Relaxed structures: WMo2N3

Biaxial strain was applied to WMo2N3 in the (0001) plane. Positive strain is tensile. The atoms and the rest of the lattice relaxed, so that the only stress is the imposed one.

WMo2N3 (P-3m1), +1% biaxial strain in the (0001) plane, relaxed in PBEsol (VASP):
{"group": "P-3m1", "cell": {"a": 2.858, "c": 16.957}, "sites": [["Mo", "1a", 0, 0, 0], ["Mo", "1b", 0, 0, 0.5], ["Mo", "2c", 0, 0, 0.1654], ["N", "2d", "1/3", "2/3", 0.25], ["N", "2d", "1/3", "2/3", 0.584], ["N", "2d", "1/3", "2/3", 0.9169], ["W", "2c", 0, 0, 0.3328]]}

WMo2N3 (P-3m1), +2% biaxial strain in the (0001) plane, relaxed in PBEsol (VASP):
{"group": "P-3m1", "cell": {"a": 2.886, "c": 16.859}, "sites": [["Mo", "1a", 0, 0, 0], ["Mo", "1b", 0, 0, 0.5], ["Mo", "2c", 0, 0, 0.1654], ["N", "2d", "1/3", "2/3", 0.2502], ["N", "2d", "1/3", "2/3", 0.5841], ["N", "2d", "1/3", "2/3", 0.9169], ["W", "2c", 0, 0, 0.3328]]}

WMo2N3 (P-3m1), +3% biaxial strain in the (0001) plane, relaxed in PBEsol (VASP):
{"group": "P-3m1", "cell": {"a": 2.915, "c": 16.757}, "sites": [["Mo", "1a", 0, 0, 0], ["Mo", "1b", 0, 0, 0.5], ["Mo", "2c", 0, 0, 0.1654], ["N", "2d", "1/3", "2/3", 0.2504], ["N", "2d", "1/3", "2/3", 0.5842], ["N", "2d", "1/3", "2/3", 0.9169], ["W", "2c", 0, 0, 0.3328]]}

WMo2N3 (P-3m1), +3% biaxial strain in the (0001) plane, other dimensions held, relaxed in PBEsol (VASP):
{"group": "P-3m1", "cell": {"a": 2.915, "c": 17.055}, "sites": [["Mo", "1a", 0, 0, 0], ["Mo", "1b", 0, 0, 0.5], ["Mo", "2c", 0, 0, 0.1654], ["N", "2d", "1/3", "2/3", 0.2506], ["N", "2d", "1/3", "2/3", 0.5842], ["N", "2d", "1/3", "2/3", 0.9168], ["W", "2c", 0, 0, 0.3328]]}
